Relaxed structures: Ga2PAs

Biaxial strain was applied to Ga2PAs in the (100) plane. Positive strain is tensile. Indices refer to the conventional cell of the ordered crystal (Cm). On the cubic axes of the simpler crystal in which P and As aren't told apart, (100) is of the type {110}. The atoms and the rest of the lattice relaxed, so that the only stress is the imposed one.

Ga2PAs (Cm), relaxed in LDA (GPAW):
{"group": "Cm", "cell": {"a": 12.971, "b": 3.913, "c": 11.06, "beta": 115.23}, "sites": [["As", "2a", 0.1668, 0, 0.2058], ["As", "2a", 0.1672, 0, 0.7105], ["As", "2a", 0.4997, 0, 0.3744], ["Ga", "2a", 0.166, 0.5, 0.8387], ["Ga", "2a", 0.1715, 0.5, 0.3378], ["Ga", "2a", 0.3343, 0, 0.1604], ["Ga", "2a", 0.3365, 0, 0.6672], ["Ga", "2a", 0.4953, 0.5, 0.9945], ["Ga", "2a", 0.4965, 0.5, 0.5013], ["P", "2a", 0.3332, 0.5, 0.0397], ["P", "2a", 0.3341, 0.5, 0.5447], ["P", "2a", 0.499, 0, 0.8749]]}

Ga2PAs (Cm), -1% biaxial strain in the (100) plane, relaxed in r2SCAN (VASP):
{"group": "Cm", "cell": {"a": 13.062, "b": 3.89, "c": 11.0, "beta": 114.9}, "sites": [["As", "2a", 0.1668, 0, 0.2052], ["As", "2a", 0.1672, 0, 0.7101], ["As", "2a", 0.4997, 0, 0.3739], ["Ga", "2a", 0.1659, 0.5, 0.8397], ["Ga", "2a", 0.1718, 0.5, 0.3388], ["Ga", "2a", 0.3343, 0, 0.1604], ["Ga", "2a", 0.3369, 0, 0.6677], ["Ga", "2a", 0.4949, 0.5, 0.9946], ["Ga", "2a", 0.4963, 0.5, 0.5021], ["P", "2a", 0.3331, 0.5, 0.0389], ["P", "2a", 0.3342, 0.5, 0.5443], ["P", "2a", 0.499, 0, 0.8744]]}

Ga2PAs (Cm), -1% biaxial strain in the (100) plane, relaxed in PBEsol (VASP):
{"group": "Cm", "cell": {"a": 13.043, "b": 3.883, "c": 10.979, "beta": 114.88}, "sites": [["As", "2a", 0.1668, 0, 0.205], ["As", "2a", 0.1672, 0, 0.71], ["As", "2a", 0.4997, 0, 0.3737], ["Ga", "2a", 0.1659, 0.5, 0.84], ["Ga", "2a", 0.1722, 0.5, 0.3392], ["Ga", "2a", 0.3344, 0, 0.1601], ["Ga", "2a", 0.337, 0, 0.6679], ["Ga", "2a", 0.4946, 0.5, 0.9944], ["Ga", "2a", 0.496, 0.5, 0.502], ["P", "2a", 0.3331, 0.5, 0.0387], ["P", "2a", 0.3343, 0.5, 0.5446], ["P", "2a", 0.499, 0, 0.8744]]}

Ga2PAs (Cm), -1% biaxial strain in the (100) plane, relaxed in LDA (GPAW):
{"group": "Cm", "cell": {"a": 13.014, "b": 3.873, "c": 10.949, "beta": 114.87}, "sites": [["As", "2a", 0.1667, 0, 0.2052], ["As", "2a", 0.1672, 0, 0.7097], ["As", "2a", 0.4997, 0, 0.3737], ["Ga", "2a", 0.1659, 0.5, 0.8393], ["Ga", "2a", 0.1715, 0.5, 0.3385], ["Ga", "2a", 0.3343, 0, 0.161], ["Ga", "2a", 0.3365, 0, 0.6679], ["Ga", "2a", 0.4953, 0.5, 0.9952], ["Ga", "2a", 0.4965, 0.5, 0.5019], ["P", "2a", 0.3331, 0.5, 0.039], ["P", "2a", 0.3341, 0.5, 0.5442], ["P", "2a", 0.4991, 0, 0.8744]]}

Ga2PAs (Cm), -2% biaxial strain in the (100) plane, relaxed in r2SCAN (VASP):
{"group": "Cm", "cell": {"a": 13.103, "b": 3.851, "c": 10.889, "beta": 114.55}, "sites": [["As", "2a", 0.1668, 0, 0.2044], ["As", "2a", 0.167, 0, 0.7093], ["As", "2a", 0.4999, 0, 0.3731], ["Ga", "2a", 0.1657, 0.5, 0.8404], ["Ga", "2a", 0.172, 0.5, 0.3394], ["Ga", "2a", 0.3344, 0, 0.1609], ["Ga", "2a", 0.3367, 0, 0.6685], ["Ga", "2a", 0.4948, 0.5, 0.9953], ["Ga", "2a", 0.4962, 0.5, 0.5026], ["P", "2a", 0.333, 0.5, 0.0382], ["P", "2a", 0.3343, 0.5, 0.5439], ["P", "2a", 0.499, 0, 0.874]]}

Ga2PAs (Cm), -2% biaxial strain in the (100) plane, relaxed in PBEsol (VASP):
{"group": "Cm", "cell": {"a": 13.087, "b": 3.844, "c": 10.868, "beta": 114.53}, "sites": [["As", "2a", 0.1667, 0, 0.2043], ["As", "2a", 0.1671, 0, 0.7092], ["As", "2a", 0.4998, 0, 0.3729], ["Ga", "2a", 0.1658, 0.5, 0.8406], ["Ga", "2a", 0.1722, 0.5, 0.3399], ["Ga", "2a", 0.3343, 0, 0.1607], ["Ga", "2a", 0.3371, 0, 0.6687], ["Ga", "2a", 0.4946, 0.5, 0.9951], ["Ga", "2a", 0.4959, 0.5, 0.5026], ["P", "2a", 0.3329, 0.5, 0.038], ["P", "2a", 0.3343, 0.5, 0.5441], ["P", "2a", 0.4991, 0, 0.874]]}

Ga2PAs (Cm), -2% biaxial strain in the (100) plane, relaxed in LDA (GPAW):
{"group": "Cm", "cell": {"a": 13.065, "b": 3.834, "c": 10.839, "beta": 114.5}, "sites": [["As", "2a", 0.1667, 0, 0.2044], ["As", "2a", 0.1671, 0, 0.7089], ["As", "2a", 0.4998, 0, 0.373], ["Ga", "2a", 0.1659, 0.5, 0.84], ["Ga", "2a", 0.1715, 0.5, 0.3392], ["Ga", "2a", 0.3342, 0, 0.1616], ["Ga", "2a", 0.3366, 0, 0.6687], ["Ga", "2a", 0.4953, 0.5, 0.9959], ["Ga", "2a", 0.4964, 0.5, 0.5026], ["P", "2a", 0.333, 0.5, 0.0382], ["P", "2a", 0.3341, 0.5, 0.5437], ["P", "2a", 0.4992, 0, 0.8739]]}

Ga2PAs (Cm), -3% biaxial strain in the (100) plane, relaxed in r2SCAN (VASP):
{"group": "Cm", "cell": {"a": 13.15, "b": 3.811, "c": 10.778, "beta": 114.19}, "sites": [["As", "2a", 0, 0.5, 0.3723], ["As", "2a", 0.1668, 0, 0.2037], ["As", "2a", 0.1669, 0, 0.7085], ["Ga", "2a", 0.1657, 0.5, 0.841], ["Ga", "2a", 0.1722, 0.5, 0.3402], ["Ga", "2a", 0.3345, 0, 0.1616], ["Ga", "2a", 0.3368, 0, 0.6692], ["Ga", "2a", 0.4948, 0.5, 0.996], ["Ga", "2a", 0.4961, 0.5, 0.5032], ["P", "2a", 0.3329, 0.5, 0.0374], ["P", "2a", 0.3343, 0.5, 0.5434], ["P", "2a", 0.499, 0, 0.8734]]}

Ga2PAs (Cm), -3% biaxial strain in the (100) plane, relaxed in PBEsol (VASP):
{"group": "Cm", "cell": {"a": 13.139, "b": 3.805, "c": 10.758, "beta": 114.16}, "sites": [["As", "2a", 0.1666, 0, 0.2034], ["As", "2a", 0.167, 0, 0.7082], ["As", "2a", 0.4999, 0, 0.3721], ["Ga", "2a", 0.1658, 0.5, 0.8413], ["Ga", "2a", 0.1723, 0.5, 0.3407], ["Ga", "2a", 0.3343, 0, 0.1613], ["Ga", "2a", 0.3372, 0, 0.6695], ["Ga", "2a", 0.4946, 0.5, 0.9958], ["Ga", "2a", 0.4958, 0.5, 0.5033], ["P", "2a", 0.3328, 0.5, 0.0372], ["P", "2a", 0.3343, 0.5, 0.5436], ["P", "2a", 0.4992, 0, 0.8734]]}

Ga2PAs (Cm), -3% biaxial strain in the (100) plane, relaxed in LDA (GPAW):
{"group": "Cm", "cell": {"a": 13.122, "b": 3.795, "c": 10.728, "beta": 114.12}, "sites": [["As", "2a", 0.1667, 0, 0.2036], ["As", "2a", 0.167, 0, 0.7079], ["As", "2a", 0.4999, 0, 0.3721], ["Ga", "2a", 0.1659, 0.5, 0.8407], ["Ga", "2a", 0.1716, 0.5, 0.3401], ["Ga", "2a", 0.3342, 0, 0.1623], ["Ga", "2a", 0.3366, 0, 0.6696], ["Ga", "2a", 0.4953, 0.5, 0.9967], ["Ga", "2a", 0.4964, 0.5, 0.5033], ["P", "2a", 0.3329, 0.5, 0.0373], ["P", "2a", 0.3341, 0.5, 0.543], ["P", "2a", 0.4993, 0, 0.8733]]}

Ga2PAs (Cm), -3% biaxial strain in the (100) plane, other dimensions held, relaxed in r2SCAN (VASP):
{"group": "Cm", "cell": {"a": 12.958, "b": 3.811, "c": 10.778, "beta": 114.57}, "sites": [["As", "2a", 0.1667, 0, 0.2043], ["As", "2a", 0.1671, 0, 0.7092], ["As", "2a", 0.4998, 0, 0.373], ["Ga", "2a", 0.1658, 0.5, 0.8405], ["Ga", "2a", 0.172, 0.5, 0.3396], ["Ga", "2a", 0.3343, 0, 0.1609], ["Ga", "2a", 0.3368, 0, 0.6686], ["Ga", "2a", 0.4949, 0.5, 0.9953], ["Ga", "2a", 0.4961, 0.5, 0.5026], ["P", "2a", 0.3331, 0.5, 0.0382], ["P", "2a", 0.3342, 0.5, 0.544], ["P", "2a", 0.499, 0, 0.8739]]}

Ga2PAs (Cm), -3% biaxial strain in the (100) plane, other dimensions held, relaxed in PBEsol (VASP):
{"group": "Cm", "cell": {"a": 12.936, "b": 3.805, "c": 10.758, "beta": 114.56}, "sites": [["As", "2a", 0.1667, 0, 0.2042], ["As", "2a", 0.1671, 0, 0.709], ["As", "2a", 0.4998, 0, 0.3728], ["Ga", "2a", 0.1657, 0.5, 0.8406], ["Ga", "2a", 0.1724, 0.5, 0.3401], ["Ga", "2a", 0.3343, 0, 0.1605], ["Ga", "2a", 0.3371, 0, 0.6688], ["Ga", "2a", 0.4947, 0.5, 0.9952], ["Ga", "2a", 0.4958, 0.5, 0.5026], ["P", "2a", 0.3329, 0.5, 0.0379], ["P", "2a", 0.3343, 0.5, 0.5443], ["P", "2a", 0.4991, 0, 0.8741]]}

Ga2PAs (Cm), -3% biaxial strain in the (100) plane, other dimensions held, relaxed in LDA (GPAW):
{"group": "Cm", "cell": {"a": 12.901, "b": 3.795, "c": 10.728, "beta": 114.56}, "sites": [["As", "2a", 0.1666, 0, 0.2043], ["As", "2a", 0.1671, 0, 0.7089], ["As", "2a", 0.4999, 0, 0.3729], ["Ga", "2a", 0.1658, 0.5, 0.84], ["Ga", "2a", 0.1716, 0.5, 0.3392], ["Ga", "2a", 0.3343, 0, 0.1616], ["Ga", "2a", 0.3366, 0, 0.6687], ["Ga", "2a", 0.4953, 0.5, 0.9959], ["Ga", "2a", 0.4964, 0.5, 0.5026], ["P", "2a", 0.3331, 0.5, 0.0383], ["P", "2a", 0.3341, 0.5, 0.5438], ["P", "2a", 0.4992, 0, 0.8739]]}
